Relaxed structures: Au4Al

Films of Au4Al with (010) faces were cut to different thicknesses. Each has the bulk's composition, and bare surfaces. The in-plane lattice was held at the bulk's, and all atoms relaxed.

Au4Al (Cmmm), relaxed in r2SCAN:
{"group": "Cmmm", "cell": {"a": 4.311, "b": 9.797, "c": 4.284}, "sites": [["Al", "2a", 0, 0, 0], ["Au", "4i", 0, 0.3524, 0], ["Au", "4j", 0, 0.147, 0.5]]}

Au4Al (Cmmm), relaxed in PBEsol:
{"group": "Cmmm", "cell": {"a": 4.273, "b": 9.739, "c": 4.247}, "sites": [["Al", "2a", 0, 0, 0], ["Au", "4i", 0, 0.3517, 0], ["Au", "4j", 0, 0.1478, 0.5]]}

Au4Al (Cmmm), relaxed in r2SCAN+SOC:
{"group": "Cmmm", "cell": {"a": 4.289, "b": 9.793, "c": 4.266}, "sites": [["Al", "2a", 0, 0, 0], ["Au", "4i", 0, 0.3522, 0], ["Au", "4j", 0, 0.1471, 0.5]]}

The (010) surface of Au4Al (Cmmm), 4.9 Å film, relaxed in r2SCAN:
5
Lattice="4.2846 0 0 0 4.3101 0 0 0 15.8892" pbc="T T F"
Au 0 0 6.466
Au 2.142 2.155 6.46
Al 0 2.155 7.945
Au 0 0 9.423
Au 2.142 2.155 9.429

The (010) surface of Au4Al (Cmmm), 4.9 Å film, relaxed in PBEsol:
5
Lattice="4.2473 0 0 0 4.273 0 0 0 15.8892" pbc="T T F"
Au 0 0 6.463
Au 2.124 2.137 6.455
Al 0 2.137 7.945
Au 0 0 9.426
Au 2.124 2.137 9.434

The (010) surface of Au4Al (Cmmm), 4.9 Å film, relaxed in r2SCAN+SOC:
5
Lattice="4.2654 0 0 0 4.289 0 0 0 15.8892" pbc="T T F"
Au 0 0 6.468
Au 2.133 2.144 6.462
Al 0 2.144 7.945
Au 0 0 9.421
Au 2.133 2.144 9.428

The (010) surface of Au4Al (Cmmm), 9.7 Å film, relaxed in r2SCAN:
10
Lattice="4.2846 0 0 0 4.3101 0 0 0 20.7592" pbc="T T F"
Au 0 0 6.424
Au 2.142 2.155 6.419
Al 0 2.155 7.833
Au 0 0 9.403
Au 2.142 2.155 9.358
Au 2.142 0 11.401
Au 0 2.155 11.357
Al 0 0 12.926
Au 2.142 0 14.34
Au 0 2.155 14.335

The (010) surface of Au4Al (Cmmm), 9.7 Å film, relaxed in PBEsol:
10
Lattice="4.2473 0 0 0 4.273 0 0 0 20.7592" pbc="T T F"
Au 0 0 6.433
Au 2.124 2.137 6.43
Al 0 2.137 7.847
Au 0 0 9.408
Au 2.124 2.137 9.378
Au 2.124 0 11.381
Au 0 2.137 11.351
Al 0 0 12.912
Au 2.124 0 14.33
Au 0 2.137 14.326

The (010) surface of Au4Al (Cmmm), 9.7 Å film, relaxed in r2SCAN+SOC:
10
Lattice="4.2654 0 0 0 4.289 0 0 0 20.7592" pbc="T T F"
Au 0 0 6.422
Au 2.133 2.144 6.418
Al 0 2.144 7.83
Au 0 0 9.402
Au 2.133 2.144 9.363
Au 2.133 0 11.396
Au 0 2.144 11.357
Al 0 0 12.929
Au 2.133 0 14.341
Au 0 2.144 14.337

The (010) surface of Au4Al (Cmmm), 14.6 Å film, relaxed in r2SCAN:
15
Lattice="4.2846 0 0 0 4.3101 0 0 0 25.6292" pbc="T T F"
Au 0 0 6.387
Au 2.142 2.155 6.362
Al 0 2.155 7.773
Au 2.142 2.155 9.333
Au 0 0 9.352
Au 2.142 0 11.368
Au 0 2.155 11.35
Al 0 0 12.815
Au 2.142 0 14.262
Au 0 2.155 14.279
Au 0 0 16.277
Au 2.142 2.155 16.296
Al 0 2.155 17.856
Au 0 0 19.242
Au 2.142 2.155 19.267

The (010) surface of Au4Al (Cmmm), 14.6 Å film, relaxed in PBEsol:
15
Lattice="4.2473 0 0 0 4.273 0 0 0 25.6292" pbc="T T F"
Au 0 0 6.417
Au 2.124 2.137 6.397
Al 0 2.137 7.811
Au 0 0 9.38
Au 2.124 2.137 9.371
Au 2.124 0 11.371
Au 0 2.137 11.354
Al 0 0 12.815
Au 2.124 0 14.258
Au 0 2.137 14.275
Au 0 0 16.249
Au 2.124 2.137 16.258
Al 0 2.137 17.818
Au 0 0 19.213
Au 2.124 2.137 19.232

The (010) surface of Au4Al (Cmmm), 14.6 Å film, relaxed in r2SCAN+SOC:
15
Lattice="4.2654 0 0 0 4.289 0 0 0 25.6292" pbc="T T F"
Au 0 0 6.381
Au 2.133 2.144 6.355
Al 0 2.144 7.768
Au 2.133 2.144 9.333
Au 0 0 9.351
Au 0 2.144 11.347
Au 2.133 0 11.366
Al 0 0 12.815
Au 2.133 0 14.263
Au 0 2.144 14.282
Au 0 0 16.278
Au 2.133 2.144 16.296
Al 0 2.144 17.861
Au 0 0 19.248
Au 2.133 2.144 19.275

The (010) surface of Au4Al (Cmmm), 19.5 Å film, relaxed in r2SCAN:
20
Lattice="4.2846 0 0 0 4.3101 0 0 0 30.4992" pbc="T T F"
Au 0 0 6.388
Au 2.142 2.155 6.371
Al 0 2.155 7.776
Au 0 0 9.344
Au 2.142 2.155 9.325
Au 2.142 0 11.346
Au 0 2.155 11.332
Al 0 0 12.783
Au 2.142 0 14.238
Au 0 2.155 14.249
Au 0 0 16.25
Au 2.142 2.155 16.261
Al 0 2.155 17.716
Au 0 0 19.167
Au 2.142 2.155 19.154
Au 2.142 0 21.174
Au 0 2.155 21.155
Al 0 0 22.723
Au 2.142 0 24.128
Au 0 2.155 24.111

The (010) surface of Au4Al (Cmmm), 19.5 Å film, relaxed in PBEsol:
20
Lattice="4.2473 0 0 0 4.273 0 0 0 30.4992" pbc="T T F"
Au 0 0 6.442
Au 2.124 2.137 6.428
Al 0 2.137 7.836
Au 0 0 9.392
Au 2.124 2.137 9.381
Au 2.124 0 11.365
Au 0 2.137 11.355
Al 0 0 12.802
Au 2.124 0 14.255
Au 0 2.137 14.261
Au 0 0 16.238
Au 2.124 2.137 16.244
Al 0 2.137 17.697
Au 0 0 19.145
Au 2.124 2.137 19.134
Au 2.124 0 21.118
Au 0 2.137 21.107
Al 0 0 22.664
Au 2.124 0 24.071
Au 0 2.137 24.058

The (010) surface of Au4Al (Cmmm), 19.5 Å film, relaxed in r2SCAN+SOC:
20
Lattice="4.2654 0 0 0 4.289 0 0 0 30.4992" pbc="T T F"
Au 0 0 6.398
Au 2.133 2.144 6.383
Al 0 2.144 7.786
Au 2.133 2.144 9.338
Au 0 0 9.354
Au 0 2.144 11.337
Au 2.133 0 11.35
Al 0 0 12.789
Au 2.133 0 14.243
Au 0 2.144 14.252
Au 0 0 16.247
Au 2.133 2.144 16.256
Al 0 2.144 17.71
Au 2.133 2.144 19.149
Au 0 0 19.162
Au 0 2.144 21.145
Au 2.133 0 21.161
Al 0 0 22.713
Au 2.133 0 24.117
Au 0 2.144 24.101
